Relaxed structures: MgCdZn2S4

The Zn and Cd atoms of MgCdZn2S4 were arranged in different patterns on the sites that they share. All patterns used one cell of 16 atoms with 6 of these sites, and the atoms and the lattice relaxed.

MgCdZn2S4 (P3m1), P3m1 order with 20% unlike pairs, relaxed in r2SCAN (VASP):
{"group": "P3m1", "cell": {"a": 3.933, "c": 12.973}, "sites": [["Cd", "1b", "1/3", "2/3", 0.9916], ["Mg", "1a", 0, 0, 0.2605], ["S", "1a", 0, 0, 0.0725], ["S", "1a", 0, 0, 0.5602], ["S", "1b", "1/3", "2/3", 0.3244], ["S", "1b", "1/3", "2/3", 0.7962], ["Zn", "1a", 0, 0, 0.7404], ["Zn", "1b", "1/3", "2/3", 0.5042]]}

MgCdZn2S4 (P3m1), P3m1 order with 20% unlike pairs, relaxed in PBEsol (VASP):
{"group": "P3m1", "cell": {"a": 3.911, "c": 12.916}, "sites": [["Cd", "1b", "1/3", "2/3", 0.9909], ["Mg", "1a", 0, 0, 0.2599], ["S", "1a", 0, 0, 0.0711], ["S", "1a", 0, 0, 0.5606], ["S", "1b", "1/3", "2/3", 0.3255], ["S", "1b", "1/3", "2/3", 0.7963], ["Zn", "1a", 0, 0, 0.7408], ["Zn", "1b", "1/3", "2/3", 0.505]]}

MgCdZn2S4 (P3m1), P3m1 order with 40% unlike pairs, relaxed in r2SCAN (VASP):
{"group": "P3m1", "cell": {"a": 3.936, "c": 12.959}, "sites": [["Cd", "1a", 0, 0, 0.2535], ["Mg", "1a", 0, 0, 0.7493], ["S", "1a", 0, 0, 0.4495], ["S", "1a", 0, 0, 0.9384], ["S", "1c", "2/3", "1/3", 0.1741], ["S", "1c", "2/3", "1/3", 0.6854], ["Zn", "1c", "2/3", "1/3", 0.5053], ["Zn", "1c", "2/3", "1/3", 0.9945]]}

MgCdZn2S4 (P3m1), P3m1 order with 40% unlike pairs, relaxed in PBEsol (VASP):
{"group": "P3m1", "cell": {"a": 3.915, "c": 12.895}, "sites": [["Cd", "1a", 0, 0, 0.2536], ["Mg", "1a", 0, 0, 0.7496], ["S", "1a", 0, 0, 0.4488], ["S", "1a", 0, 0, 0.9397], ["S", "1c", "2/3", "1/3", 0.1748], ["S", "1c", "2/3", "1/3", 0.6842], ["Zn", "1c", "2/3", "1/3", 0.5043], ["Zn", "1c", "2/3", "1/3", 0.9951]]}

MgCdZn2S4 (P3m1), P3m1 order with 30% unlike pairs, relaxed in r2SCAN (VASP):
{"group": "P3m1", "cell": {"a": 3.936, "c": 25.925}, "sites": [["Cd", "1a", 0, 0, 0.6292], ["Cd", "1c", "2/3", "1/3", 0.2473], ["Mg", "1a", 0, 0, 0.3772], ["Mg", "1a", 0, 0, 0.877], ["S", "1a", 0, 0, 0.2075], ["S", "1a", 0, 0, 0.4717], ["S", "1a", 0, 0, 0.7271], ["S", "1a", 0, 0, 0.9715], ["S", "1c", "2/3", "1/3", 0.0901], ["S", "1c", "2/3", "1/3", 0.345], ["S", "1c", "2/3", "1/3", 0.5895], ["S", "1c", "2/3", "1/3", 0.8451], ["Zn", "1a", 0, 0, 0.1175], ["Zn", "1c", "2/3", "1/3", 0.4997], ["Zn", "1c", "2/3", "1/3", 0.755], ["Zn", "1c", "2/3", "1/3", 0.9999]]}

MgCdZn2S4 (P3m1), P3m1 order with 30% unlike pairs, relaxed in PBEsol (VASP):
{"group": "P3m1", "cell": {"a": 3.914, "c": 25.798}, "sites": [["Cd", "1a", 0, 0, 0.6291], ["Cd", "1c", "2/3", "1/3", 0.2471], ["Mg", "1a", 0, 0, 0.3772], ["Mg", "1a", 0, 0, 0.8771], ["S", "1a", 0, 0, 0.2076], ["S", "1a", 0, 0, 0.4722], ["S", "1a", 0, 0, 0.7267], ["S", "1a", 0, 0, 0.9721], ["S", "1c", "2/3", "1/3", 0.0904], ["S", "1c", "2/3", "1/3", 0.3442], ["S", "1c", "2/3", "1/3", 0.5897], ["S", "1c", "2/3", "1/3", 0.8444], ["Zn", "1a", 0, 0, 0.1177], ["Zn", "1c", "2/3", "1/3", 0.0002], ["Zn", "1c", "2/3", "1/3", 0.4999], ["Zn", "1c", "2/3", "1/3", 0.7544]]}

MgCdZn2S4 (P3m1), P3m1 order with 10% unlike pairs, relaxed in r2SCAN (VASP):
{"group": "P3m1", "cell": {"a": 3.934, "c": 25.945}, "sites": [["Cd", "1a", 0, 0, 0.6342], ["Cd", "1c", "2/3", "1/3", 0.4968], ["Mg", "1a", 0, 0, 0.3625], ["Mg", "1a", 0, 0, 0.8818], ["S", "1a", 0, 0, 0.2127], ["S", "1a", 0, 0, 0.4566], ["S", "1a", 0, 0, 0.732], ["S", "1a", 0, 0, 0.9762], ["S", "1c", "2/3", "1/3", 0.0947], ["S", "1c", "2/3", "1/3", 0.3306], ["S", "1c", "2/3", "1/3", 0.5942], ["S", "1c", "2/3", "1/3", 0.8499], ["Zn", "1a", 0, 0, 0.1225], ["Zn", "1c", "2/3", "1/3", 0.0046], ["Zn", "1c", "2/3", "1/3", 0.2407], ["Zn", "1c", "2/3", "1/3", 0.7599]]}

MgCdZn2S4 (P3m1), P3m1 order with 10% unlike pairs, relaxed in PBEsol (VASP):
{"group": "P3m1", "cell": {"a": 3.912, "c": 25.823}, "sites": [["Cd", "1a", 0, 0, 0.634], ["Cd", "1c", "2/3", "1/3", 0.4974], ["Mg", "1a", 0, 0, 0.363], ["Mg", "1a", 0, 0, 0.8818], ["S", "1a", 0, 0, 0.2127], ["S", "1a", 0, 0, 0.4575], ["S", "1a", 0, 0, 0.7315], ["S", "1a", 0, 0, 0.9767], ["S", "1c", "2/3", "1/3", 0.0948], ["S", "1c", "2/3", "1/3", 0.3303], ["S", "1c", "2/3", "1/3", 0.5943], ["S", "1c", "2/3", "1/3", 0.8491], ["Zn", "1a", 0, 0, 0.1225], ["Zn", "1c", "2/3", "1/3", 0.0048], ["Zn", "1c", "2/3", "1/3", 0.2405], ["Zn", "1c", "2/3", "1/3", 0.7592]]}
